CrTi5MoN7 (R3m)

This crystal was modelled from CrTi5HfN7 (R3m; itself made from TiN by substitution) by replacing Hf by Mo.

We optimised the atoms and lattice with plane-wave PBEsol, keeping the symmetry. For comparison we relaxed it with the machine-learned potential PET-OMat-S and r2SCAN.

Computing times, on virtual CPUs of a shared AMD EPYC server
Method | k-points | One run
PBEsol | 12×12×12 | 2.1 min on 4 CPUs
r2SCAN | 12×12×12 | 2.9 min on 2 CPUs
HSE06 | 7×7×7 | 87 s on 12 CPUs
PET-OMat-S | n/a | under 1 s on 1 CPU
PBEsol+DMFT (w2dynamics) | 14×14×14 | not given
One run is the wall time to compute the 14-atom cell from scratch, at fixed geometry with those k-points, plus any analysis of its bands, orbitals and charges, which differs between methods. DMFT's k-points and times are for primitive cells, which can have fewer atoms, and one run covers its bands and all the iterations of its loop.

A machine-learned potential finds that this structure, once disturbed, distorts and gains at least 14 meV per atom. Bulk CrTi5MoN7 was computed with parallel spins. At its relaxed geometry under PBEsol, the lower of two antiparallel starts ends within 15 meV per magnetic atom, so the true order is left open.

data_CrTi5MoN7
_symmetry_space_group_name_H-M 'R3m'
_symmetry_Int_Tables_number 160
_cell_length_a 2.965
_cell_length_b 2.965
_cell_length_c 50.987
_cell_angle_alpha 90
_cell_angle_beta 90
_cell_angle_gamma 120
loop_
_atom_site_label
_atom_site_fract_x
_atom_site_fract_y
_atom_site_fract_z
N1 0 0 0.6434
N2 0 0 0.9291
N3 0 0 0.2145
N4 0 0 0.501
N5 0 0 0.7829
N6 0 0 0.0723
N7 0 0 0.3579
Ti1 0 0 0.0003
Ti2 0 0 0.2864
Ti3 0 0 0.5719
Ti4 0 0 0.8577
Ti5 0 0 0.715
Cr1 0 0 0.4256
Mo1 0 0 0.1422

At 0 K, PET-OMat-S finds it unstable, with imaginary vibration in a supercell of 56 atoms (down to 262i cm⁻¹).

Property | PBEsol | PET-OMat-S | r2SCAN
Formation energy (eV/atom) | −1.495 | −1.367 | −1.535
Spin moment per atom (μB) | 0.15 | n/a | 0.17
Volume per atom (Å³) | 9.24 | 9.56 | 9.48
Bulk modulus (GPa) | n/a | 274 | n/a

It has no band gap in PBEsol. Dynamical mean-field theory (PBEsol+DMFT in w2dynamics; U = 5.7 eV and J = 0.7 eV on Cr d; U = 3.7 eV and J = 0.53 eV on Mo d; U = 4.6 eV and J = 0.57 eV on Ti d; a static U of 6 eV on N p) describes the paramagnet at 600 K. Such results depend on U and J, and some true Mott insulators stay metals. The paramagnet is a bad metal, in which d electrons of Cr scatter too strongly to form quasiparticles, so it has no mass enhancement. It has unscreened d moments of up to 2.0 μB.